Relaxed structures: SrSbAsO6

One point defect at a time was put into SrSbAsO6: O vacancy; F interstitial; H interstitial. The perfect cell has 27 atoms. Its lattice was held, and the atoms relaxed.

SrSbAsO6 (P312), relaxed in HSE06:
{"group": "P312", "cell": {"a": 5.076, "c": 5.427}, "sites": [["As", "1f", "2/3", "1/3", 0.5], ["O", "6l", 0.39, 0.0206, 0.3048], ["Sb", "1d", "1/3", "2/3", 0.5], ["Sr", "1a", 0, 0, 0]]}

A neutral O vacancy in SrSbAsO6 (P312), 27-atom cell, relaxed in HSE06:
26
Lattice="5.0758 0 5.4275 -2.5379 4.3958 5.4275 -2.5379 -4.3958 5.4275" pbc="T T T"
O 3.034 0.174 3.742
O -1.475 -2.759 3.807
O -1.721 2.694 3.783
Sr 4.901 -0.029 5.333
Sr 0.044 -0.191 5.398
O 1.977 0.049 7.043
O -1.072 1.338 7.021
O 1.447 -2.721 7.249
O -0.89 -1.911 7.206
O -3.205 -0.003 7.156
Sb -0.068 3.007 7.677
As -2.489 1.388 8.13
As 2.499 1.508 8.068
Sb -2.58 -1.512 8.242
Sb 2.63 -1.423 8.174
As 0.064 -2.711 8.483
O 0.956 1.765 8.963
O -1.639 2.646 9.055
O 3.109 0.145 9.229
O -1.936 0.047 9.262
O -1.494 -2.687 9.412
O 0.975 -1.546 9.377
Sr 0.075 0.289 10.856
O -0.695 -1.731 12.317
O 1.64 2.583 12.444
O 1.603 -2.897 12.617

A neutral O vacancy in SrSbAsO6 (P312), 27-atom cell, relaxed in PBEsol:
26
Lattice="5.1009 0 5.3898 -2.5504 4.4175 5.3898 -2.5504 -4.4175 5.3898" pbc="T T T"
O 3.058 0.159 3.748
O -1.48 -2.772 3.807
O -1.731 2.713 3.785
Sr 4.928 -0.024 5.296
Sr 0.032 -0.202 5.362
O -1.074 1.351 6.943
O 1.977 0.051 6.965
O -0.892 -1.918 7.13
O -3.221 -0.003 7.083
O 1.454 -2.75 7.173
Sb -0.064 3.04 7.616
As 2.507 1.52 8.009
Sb 2.638 -1.431 8.116
As -2.495 1.398 8.071
Sb -2.592 -1.52 8.189
As 0.062 -2.74 8.426
O 0.955 1.778 8.918
O -1.643 2.669 9.01
O -1.935 0.048 9.226
O 3.118 0.148 9.193
O 0.975 -1.56 9.335
O -1.506 -2.722 9.368
Sr 0.089 0.3 10.775
O -0.695 -1.721 12.206
O 1.644 2.596 12.326
O 1.611 -2.916 12.508

A neutral O vacancy in SrSbAsO6 (P312), 27-atom cell, relaxed in r2SCAN:
26
Lattice="5.0885 0 5.4204 -2.5443 4.4068 5.4204 -2.5443 -4.4068 5.4204" pbc="T T T"
O 3.037 0.157 3.733
O -1.473 -2.758 3.818
O -1.731 2.707 3.795
Sr 4.91 -0.018 5.331
Sr 0.038 -0.216 5.391
O 1.982 0.049 7.021
O -1.072 1.336 6.994
O -3.214 -0.008 7.145
O 1.45 -2.73 7.23
O -0.895 -1.912 7.195
Sb -0.066 3.025 7.638
As -2.488 1.391 8.115
As 2.501 1.517 8.057
Sb -2.588 -1.516 8.247
Sb 2.634 -1.427 8.164
As 0.06 -2.726 8.477
O 0.95 1.775 8.944
O -1.635 2.662 9.033
O 3.105 0.147 9.234
O -1.931 0.051 9.264
O -1.5 -2.701 9.42
O 0.978 -1.564 9.382
Sr 0.093 0.309 10.837
O -0.687 -1.724 12.286
O 1.638 2.584 12.411
O 1.61 -2.907 12.604

A neutral F interstitial in SrSbAsO6 (P312), 27-atom cell, spin-polarized, relaxed in HSE06:
28
Lattice="5.0758 0 5.4275 -2.5379 4.3958 5.4275 -2.5379 -4.3958 5.4275" pbc="T T T"
O -1.496 -2.743 3.817
O 3.179 0.121 3.799
Sr 0.006 0.06 5.412
F -1.131 2.274 5.423
Sr -2.48 4.366 5.434
O -0.841 -1.708 7.047
O 1.955 0.071 7.029
O 1.603 2.648 7.017
O 1.541 -2.783 7.096
O -3.104 0.129 7.072
O -0.942 1.47 7.311
As 2.537 1.466 8.048
As 0.03 -2.916 8.137
Sb -2.502 -1.454 8.077
Sb 2.568 -1.451 8.137
As -2.534 1.459 8.225
Sb 0.031 2.951 8.196
O 3.343 2.84 8.963
O 3.188 0.141 9.136
O -1.482 -2.753 9.159
O 0.901 -1.674 9.178
O 1.1 1.638 9.202
O -1.978 0.059 9.257
O -1.629 2.69 9.26
Sr 0.009 0.002 10.85
O 1.518 -2.76 12.441
O -3.122 0.088 12.542
O 1.719 2.686 12.564

A neutral F interstitial in SrSbAsO6 (P312), 27-atom cell, spin-polarized, relaxed in PBEsol:
28
Lattice="5.1009 0 5.3898 -2.5504 4.4175 5.3898 -2.5504 -4.4175 5.3898" pbc="T T T"
O -1.514 -2.758 3.824
O 3.203 0.125 3.8
Sr -0.016 0.099 5.374
F -1.085 2.315 5.385
Sr -2.47 4.349 5.396
O 1.958 0.063 6.946
O 1.598 2.653 6.928
O 1.556 -2.806 7.024
O -0.838 -1.711 6.97
O -3.12 0.131 6.998
O -0.931 1.431 7.291
Sb -2.513 -1.466 8.014
As 2.544 1.468 7.974
As 0.034 -2.929 8.08
Sb 2.58 -1.458 8.08
Sb 0.027 2.969 8.146
As -2.554 1.464 8.186
O 3.327 2.89 8.869
O -1.488 -2.768 9.118
O 0.901 -1.672 9.136
O 3.205 0.148 9.092
O -2.001 0.052 9.232
O 1.107 1.645 9.163
O -1.647 2.715 9.228
Sr 0.009 0.002 10.775
O 1.531 -2.788 12.322
O -3.139 0.091 12.432
O 1.734 2.697 12.459

A neutral F interstitial in SrSbAsO6 (P312), 27-atom cell, spin-polarized, relaxed in r2SCAN:
28
Lattice="5.0885 0 5.4204 -2.5443 4.4068 5.4204 -2.5443 -4.4068 5.4204" pbc="T T T"
O -1.506 -2.749 3.826
O 3.19 0.123 3.805
Sr -0.007 0.081 5.407
F -1.094 2.303 5.416
Sr -2.475 4.356 5.425
O -0.84 -1.71 7.026
O 1.958 0.065 7.006
O 1.596 2.647 6.988
O 1.549 -2.794 7.079
O -3.11 0.129 7.052
O -0.935 1.445 7.327
As 2.539 1.467 8.027
As 0.032 -2.923 8.126
Sb -2.508 -1.461 8.062
Sb 2.575 -1.454 8.126
As -2.545 1.46 8.226
Sb 0.028 2.96 8.19
O 3.331 2.87 8.925
O 3.198 0.147 9.13
O -1.486 -2.761 9.155
O 0.902 -1.673 9.173
O 1.103 1.644 9.2
O -1.995 0.054 9.264
O -1.637 2.701 9.264
Sr 0.008 0.002 10.836
O 1.523 -2.773 12.409
O -3.131 0.089 12.517
O 1.729 2.691 12.543

A neutral H interstitial in SrSbAsO6 (P312), 27-atom cell, spin-polarized, relaxed in HSE06:
28
Lattice="5.0758 0 5.4275 -2.5379 4.3958 5.4275 -2.5379 -4.3958 5.4275" pbc="T T T"
O 3.083 0.007 3.725
O -1.476 -2.672 3.877
O -1.719 2.749 3.876
Sr 4.813 0.092 5.426
Sr 0.05 -0.023 5.478
O 1.546 -2.627 7.07
O 2.024 0.146 7.101
O 1.716 2.705 7.093
O -0.94 -1.5 7.227
O -1.026 1.46 7.204
O -3.215 0.136 7.274
Sb 0.014 2.889 8.059
Sb 2.598 -1.407 8.174
As -2.528 1.505 8.244
As 2.57 1.514 8.208
As 0 -2.754 8.259
Sb -2.56 -1.385 8.333
O 1.036 1.622 9.188
O -1.633 2.791 9.152
O 0.974 -1.688 9.317
O 3.16 0.139 9.273
O -1.52 -2.604 9.44
O -1.969 0.177 9.417
Sr 0.153 0.099 10.935
H -2.618 -0.235 11.237
O -3.173 -0.291 12.031
O 1.706 2.703 12.555
O 1.561 -2.716 12.652

A neutral H interstitial in SrSbAsO6 (P312), 27-atom cell, spin-polarized, relaxed in PBEsol:
28
Lattice="5.1009 0 5.3898 -2.5504 4.4175 5.3898 -2.5504 -4.4175 5.3898" pbc="T T T"
O 3.099 -0.003 3.721
O -1.482 -2.691 3.884
O -1.735 2.765 3.878
Sr 0.053 -0.035 5.441
Sr 4.832 0.093 5.392
O 1.56 -2.65 6.987
O 2.035 0.143 7.021
O 1.724 2.722 7.009
O -0.954 -1.511 7.148
O -1.033 1.464 7.125
O -3.232 0.133 7.216
Sb 0.015 2.903 7.992
Sb 2.609 -1.419 8.12
As 0.004 -2.786 8.187
As -2.542 1.511 8.195
As 2.581 1.519 8.15
Sb -2.571 -1.402 8.287
O 1.035 1.622 9.139
O -1.637 2.804 9.112
O 3.179 0.139 9.235
O 0.983 -1.702 9.279
O -1.535 -2.65 9.389
O -1.973 0.168 9.4
Sr 0.166 0.086 10.858
H -2.635 -0.149 11.127
O -3.189 -0.226 11.952
O 1.718 2.716 12.448
O 1.567 -2.729 12.54

A neutral H interstitial in SrSbAsO6 (P312), 27-atom cell, spin-polarized, relaxed in r2SCAN:
28
Lattice="5.0885 0 5.4204 -2.5443 4.4068 5.4204 -2.5443 -4.4068 5.4204" pbc="T T T"
O 3.089 -0.001 3.722
O -1.476 -2.678 3.882
O -1.728 2.759 3.893
Sr 4.815 0.107 5.42
Sr 0.056 -0.043 5.471
O 1.545 -2.633 7.044
O 2.034 0.147 7.08
O 1.728 2.716 7.07
O -0.948 -1.501 7.22
O -1.028 1.457 7.175
O -3.227 0.13 7.267
Sb 0.015 2.896 8.031
Sb 2.603 -1.414 8.162
As -2.533 1.508 8.228
As 2.577 1.518 8.203
As -0.004 -2.767 8.251
Sb -2.566 -1.389 8.341
O -1.636 2.805 9.131
O 1.032 1.624 9.176
O 0.981 -1.705 9.319
O 3.163 0.136 9.276
O -1.963 0.183 9.419
O -1.524 -2.612 9.453
Sr 0.16 0.095 10.919
H -2.623 -0.205 11.207
O -3.184 -0.282 12.002
O 1.707 2.705 12.521
O 1.572 -2.725 12.643
